Relaxed structures: TiPdGe

A uniaxial stress strained TiPdGe along [0001]. Positive strain is tensile. The atoms and the rest of the lattice relaxed, so that the only stress is the imposed one.

TiPdGe (P-62m), relaxed in r2SCAN (our DFT code):
{"group": "P-62m", "cell": {"a": 6.594, "c": 3.715}, "sites": [["Ge", "1a", 0, 0, 0], ["Ge", "2d", "1/3", "2/3", 0.5], ["Pd", "3g", 0, 0.7404, 0.5], ["Ti", "3f", 0, 0.4118, 0]]}

TiPdGe (P-62m), relaxed in vdW-DF3-opt2 (Quantum ESPRESSO):
{"group": "P-62m", "cell": {"a": 6.616, "c": 3.676}, "sites": [["Ge", "1a", 0, 0, 0], ["Ge", "2d", "1/3", "2/3", 0.5], ["Pd", "3g", 0, 0.7393, 0.5], ["Ti", "3f", 0, 0.4108, 0]]}

TiPdGe (P-62m), relaxed in r2SCAN+SOC (our DFT code):
{"group": "P-62m", "cell": {"a": 6.592, "c": 3.716}, "sites": [["Ge", "1a", 0, 0, 0], ["Ge", "2d", "1/3", "2/3", 0.5], ["Pd", "3g", 0, 0.7405, 0.5], ["Ti", "3f", 0, 0.412, 0]]}

TiPdGe (P-62m), relaxed in HSE06 (our DFT code):
{"group": "P-62m", "cell": {"a": 6.602, "c": 3.677}, "sites": [["Ge", "1a", 0, 0, 0], ["Ge", "2d", "1/3", "2/3", 0.5], ["Pd", "3g", 0, 0.739, 0.5], ["Ti", "3f", 0, 0.4109, 0]]}

TiPdGe (P-62m), relaxed in HSE12s (our DFT code):
{"group": "P-62m", "cell": {"a": 6.595, "c": 3.669}, "sites": [["Ge", "1a", 0, 0, 0], ["Ge", "2d", "1/3", "2/3", 0.5], ["Pd", "3g", 0, 0.7389, 0.5], ["Ti", "3f", 0, 0.4111, 0]]}

TiPdGe (P-62m), +0.8% uniaxial strain along [0001], relaxed in r2SCAN (our DFT code):
{"group": "P-62m", "cell": {"a": 6.574, "c": 3.746}, "sites": [["Ge", "1a", 0, 0, 0], ["Ge", "2d", "1/3", "2/3", 0.5], ["Pd", "3g", 0, 0.7412, 0.5], ["Ti", "3f", 0, 0.4129, 0]]}

TiPdGe (P-62m), +0.8% uniaxial strain along [0001], relaxed in PBEsol (our DFT code):
{"group": "P-62m", "cell": {"a": 6.534, "c": 3.717}, "sites": [["Ge", "1a", 0, 0, 0], ["Ge", "2d", "1/3", "2/3", 0.5], ["Pd", "3g", 0, 0.7422, 0.5], ["Ti", "3f", 0, 0.4136, 0]]}

TiPdGe (P-62m), +0.8% uniaxial strain along [0001], relaxed in vdW-DF3-opt2 (Quantum ESPRESSO):
{"group": "P-62m", "cell": {"a": 6.597, "c": 3.705}, "sites": [["Ge", "1a", 0, 0, 0], ["Ge", "2d", "1/3", "2/3", 0.5], ["Pd", "3g", 0, 0.7402, 0.5], ["Ti", "3f", 0, 0.4118, 0]]}

TiPdGe (P-62m), +0.8% uniaxial strain along [0001], relaxed in r2SCAN+SOC (our DFT code):
{"group": "P-62m", "cell": {"a": 6.573, "c": 3.746}, "sites": [["Ge", "1a", 0, 0, 0], ["Ge", "2d", "1/3", "2/3", 0.5], ["Pd", "3g", 0, 0.7413, 0.5], ["Ti", "3f", 0, 0.413, 0]]}

TiPdGe (P-62m), +0.8% uniaxial strain along [0001], relaxed in HSE06 (our DFT code):
{"group": "P-62m", "cell": {"a": 6.583, "c": 3.706}, "sites": [["Ge", "1a", 0, 0, 0], ["Ge", "2d", "1/3", "2/3", 0.5], ["Pd", "3g", 0, 0.7398, 0.5], ["Ti", "3f", 0, 0.4117, 0]]}

TiPdGe (P-62m), +0.8% uniaxial strain along [0001], relaxed in HSE12s (our DFT code):
{"group": "P-62m", "cell": {"a": 6.577, "c": 3.698}, "sites": [["Ge", "1a", 0, 0, 0], ["Ge", "2d", "1/3", "2/3", 0.5], ["Pd", "3g", 0, 0.7396, 0.5], ["Ti", "3f", 0, 0.4118, 0]]}

TiPdGe (P-62m), +1.6% uniaxial strain along [0001], relaxed in r2SCAN (our DFT code):
{"group": "P-62m", "cell": {"a": 6.556, "c": 3.775}, "sites": [["Ge", "1a", 0, 0, 0], ["Ge", "2d", "1/3", "2/3", 0.5], ["Pd", "3g", 0, 0.742, 0.5], ["Ti", "3f", 0, 0.4139, 0]]}

TiPdGe (P-62m), +1.6% uniaxial strain along [0001], relaxed in PBEsol (our DFT code):
{"group": "P-62m", "cell": {"a": 6.516, "c": 3.746}, "sites": [["Ge", "1a", 0, 0, 0], ["Ge", "2d", "1/3", "2/3", 0.5], ["Pd", "3g", 0, 0.743, 0.5], ["Ti", "3f", 0, 0.4145, 0]]}

TiPdGe (P-62m), +1.6% uniaxial strain along [0001], relaxed in vdW-DF3-opt2 (Quantum ESPRESSO):
{"group": "P-62m", "cell": {"a": 6.578, "c": 3.735}, "sites": [["Ge", "1a", 0, 0, 0], ["Ge", "2d", "1/3", "2/3", 0.5], ["Pd", "3g", 0, 0.7411, 0.5], ["Ti", "3f", 0, 0.4128, 0]]}

TiPdGe (P-62m), +1.6% uniaxial strain along [0001], relaxed in r2SCAN+SOC (our DFT code):
{"group": "P-62m", "cell": {"a": 6.555, "c": 3.776}, "sites": [["Ge", "1a", 0, 0, 0], ["Ge", "2d", "1/3", "2/3", 0.5], ["Pd", "3g", 0, 0.742, 0.5], ["Ti", "3f", 0, 0.414, 0]]}

TiPdGe (P-62m), +1.6% uniaxial strain along [0001], relaxed in HSE06 (our DFT code):
{"group": "P-62m", "cell": {"a": 6.565, "c": 3.736}, "sites": [["Ge", "1a", 0, 0, 0], ["Ge", "2d", "1/3", "2/3", 0.5], ["Pd", "3g", 0, 0.7405, 0.5], ["Ti", "3f", 0, 0.4124, 0]]}

TiPdGe (P-62m), +1.6% uniaxial strain along [0001], relaxed in HSE12s (our DFT code):
{"group": "P-62m", "cell": {"a": 6.558, "c": 3.727}, "sites": [["Ge", "1a", 0, 0, 0], ["Ge", "2d", "1/3", "2/3", 0.5], ["Pd", "3g", 0, 0.7403, 0.5], ["Ti", "3f", 0, 0.4126, 0]]}

TiPdGe (P-62m), +2.4% uniaxial strain along [0001], relaxed in r2SCAN (our DFT code):
{"group": "P-62m", "cell": {"a": 6.538, "c": 3.805}, "sites": [["Ge", "1a", 0, 0, 0], ["Ge", "2d", "1/3", "2/3", 0.5], ["Pd", "3g", 0, 0.7426, 0.5], ["Ti", "3f", 0, 0.4149, 0]]}

TiPdGe (P-62m), +2.4% uniaxial strain along [0001], relaxed in PBEsol (our DFT code):
{"group": "P-62m", "cell": {"a": 6.498, "c": 3.776}, "sites": [["Ge", "1a", 0, 0, 0], ["Ge", "2d", "1/3", "2/3", 0.5], ["Pd", "3g", 0, 0.7437, 0.5], ["Ti", "3f", 0, 0.4154, 0]]}

TiPdGe (P-62m), +2.4% uniaxial strain along [0001], relaxed in vdW-DF3-opt2 (Quantum ESPRESSO):
{"group": "P-62m", "cell": {"a": 6.56, "c": 3.764}, "sites": [["Ge", "1a", 0, 0, 0], ["Ge", "2d", "1/3", "2/3", 0.5], ["Pd", "3g", 0, 0.7418, 0.5], ["Ti", "3f", 0, 0.4137, 0]]}

TiPdGe (P-62m), +2.4% uniaxial strain along [0001], relaxed in r2SCAN+SOC (our DFT code):
{"group": "P-62m", "cell": {"a": 6.537, "c": 3.806}, "sites": [["Ge", "1a", 0, 0, 0], ["Ge", "2d", "1/3", "2/3", 0.5], ["Pd", "3g", 0, 0.7427, 0.5], ["Ti", "3f", 0, 0.415, 0]]}

TiPdGe (P-62m), +2.4% uniaxial strain along [0001], relaxed in HSE06 (our DFT code):
{"group": "P-62m", "cell": {"a": 6.547, "c": 3.765}, "sites": [["Ge", "1a", 0, 0, 0], ["Ge", "2d", "1/3", "2/3", 0.5], ["Pd", "3g", 0, 0.7412, 0.5], ["Ti", "3f", 0, 0.4133, 0]]}

TiPdGe (P-62m), +2.4% uniaxial strain along [0001], relaxed in HSE12s (our DFT code):
{"group": "P-62m", "cell": {"a": 6.541, "c": 3.757}, "sites": [["Ge", "1a", 0, 0, 0], ["Ge", "2d", "1/3", "2/3", 0.5], ["Pd", "3g", 0, 0.741, 0.5], ["Ti", "3f", 0, 0.4133, 0]]}

TiPdGe (P-62m), +2.4% uniaxial strain along [0001], other dimensions held, relaxed in r2SCAN (our DFT code):
{"group": "P-62m", "cell": {"a": 6.593, "c": 3.805}, "sites": [["Ge", "1a", 0, 0, 0], ["Ge", "2d", "1/3", "2/3", 0.5], ["Pd", "3g", 0, 0.7418, 0.5], ["Ti", "3f", 0, 0.4139, 0]]}

TiPdGe (P-62m), +2.4% uniaxial strain along [0001], other dimensions held, relaxed in PBEsol (our DFT code):
{"group": "P-62m", "cell": {"a": 6.553, "c": 3.776}, "sites": [["Ge", "1a", 0, 0, 0], ["Ge", "2d", "1/3", "2/3", 0.5], ["Pd", "3g", 0, 0.7429, 0.5], ["Ti", "3f", 0, 0.4146, 0]]}

TiPdGe (P-62m), +2.4% uniaxial strain along [0001], other dimensions held, relaxed in vdW-DF3-opt2 (Quantum ESPRESSO):
{"group": "P-62m", "cell": {"a": 6.616, "c": 3.764}, "sites": [["Ge", "1a", 0, 0, 0], ["Ge", "2d", "1/3", "2/3", 0.5], ["Pd", "3g", 0, 0.741, 0.5], ["Ti", "3f", 0, 0.4128, 0]]}

TiPdGe (P-62m), +2.4% uniaxial strain along [0001], other dimensions held, relaxed in r2SCAN+SOC (our DFT code):
{"group": "P-62m", "cell": {"a": 6.592, "c": 3.806}, "sites": [["Ge", "1a", 0, 0, 0], ["Ge", "2d", "1/3", "2/3", 0.5], ["Pd", "3g", 0, 0.7418, 0.5], ["Ti", "3f", 0, 0.414, 0]]}

TiPdGe (P-62m), +2.4% uniaxial strain along [0001], other dimensions held, relaxed in HSE06 (our DFT code):
{"group": "P-62m", "cell": {"a": 6.602, "c": 3.765}, "sites": [["Ge", "1a", 0, 0, 0], ["Ge", "2d", "1/3", "2/3", 0.5], ["Pd", "3g", 0, 0.7403, 0.5], ["Ti", "3f", 0, 0.4125, 0]]}

TiPdGe (P-62m), +2.4% uniaxial strain along [0001], other dimensions held, relaxed in HSE12s (our DFT code):
{"group": "P-62m", "cell": {"a": 6.595, "c": 3.757}, "sites": [["Ge", "1a", 0, 0, 0], ["Ge", "2d", "1/3", "2/3", 0.5], ["Pd", "3g", 0, 0.7401, 0.5], ["Ti", "3f", 0, 0.4126, 0]]}
